Tl2AsPF8 (C2)

This crystal was modelled from TlAsF4 (C2) by replacing 50% of the As by P in an ordered pattern.

How was it computed?
The geometry is from r2SCAN (our DFT code, 500 eV cutoff) under symmetry constraints. Single-point runs followed with the hybrid HSE06 (our DFT code). Values from PBEsol (our DFT code) follow a separate relaxation.

Computing times, on virtual CPUs of a shared Intel Xeon server
Method | k-points | One run
r2SCAN (our DFT code) | 6×6×3 | 2.8 min on 1 CPU
PBEsol (our DFT code) | 6×6×3 | 1.8 min on 1 CPU
SCAN (VASP) | 6×6×3 | not given
SCAN+rVV10 (VASP) | 6×6×3 | not given
HSE06 (our DFT code) | 3×3×2 | 93 s on 1 CPU
DSH+SOC (our DFT code) | 3×3×2 | 12 min on 2 CPUs
HSE06+BSE (VASP) | 6×6×4 | not given
One run is the wall time to compute the 12-atom cell from scratch, at fixed geometry with those k-points, plus any analysis of its bands, orbitals and charges, which differs between methods. One run of DSH+SOC (our DFT code) leaves out the run for its permittivity. The time of a method with +BSE in its name includes its semilocal bands and screening, but not the run whose gap it borrows.

Spin-orbit coupling is left out of the properties listed below, though the crystal holds Tl. The formation energy's elemental references include orthorhombic P.

What does the calculation predict?
Property | r2SCAN | HSE06 | PBEsol
Band gap (eV) | 4.10 | 5.08 | 3.74
Formation energy (eV/atom) | −2.207 | n/a | −2.056
Volume per atom (Å³) | 18.39 | n/a | 18.62
Mean static permittivity | 15.8 | n/a | n/a

In r2SCAN the gap is indirect; the valence edge is mainly F p and P s. The hybrid DSH+SOC in our DFT code disagrees on the band gap, giving 7.01 eV. Local-orbital LDA in the program CP2K disagrees on the volume per atom, giving 16.85 Å³. Excitons were added by the Bethe-Salpeter equation (HSE06+BSE, in VASP), on PBEsol bands moved rigidly to the gap of HSE06. A supercell's folded zone can make an indirect gap and its exciton count as direct. In tests, such excitons' binding energies lay up to 35% above those of published calculations. The ions are held still. In a polar crystal their screening weakens the real binding, at times severalfold if it is well under 1 eV. The equation's k-mesh and limited bands can put its refractive index 5% off, or 10% near the absorption edge. HSE06's gap is often 1 to 3 eV too narrow in a wide-gap crystal, and about 1 eV in a thin film, which puts the excitons too low by as much, and an index up to 15% too high. In HSE06+BSE, the lowest direct exciton's binding energy is 1.06 eV, the lowest bright exciton's energy is 4.18 eV and the mean refractive index at 589 nm is 1.83. The binding energy counts from the smallest direct gap, and that exciton is bright.

What is known of its stability?
At 0 K, r2SCAN finds no imaginary vibration at the zone centre, though the machine-learned potential PET-MAD-S 1.6 finds almost no stiffness against one strain. Its r2SCAN energy of mixing from TlAsF4 and TlPF4 in the C2 structure is +4 meV/atom.

Where are the atoms?
Monoclinic, C2 (No. 5), with a = 11.709 Å, b = 4.701 Å, c = 8.249 Å, β = 103.6°
F 4c (0.1577, 0.807, 0.051), 4c (0.1686, 0.300, 0.557), 4c (0.0007, 0.994, 0.147), 4c (0.0009, 0.505, 0.344)
P 2a (0, 0.769, 0)
As 2b (0, 0.252, 1/2)
Tl 4c (0.2458, 0.290, 0.248)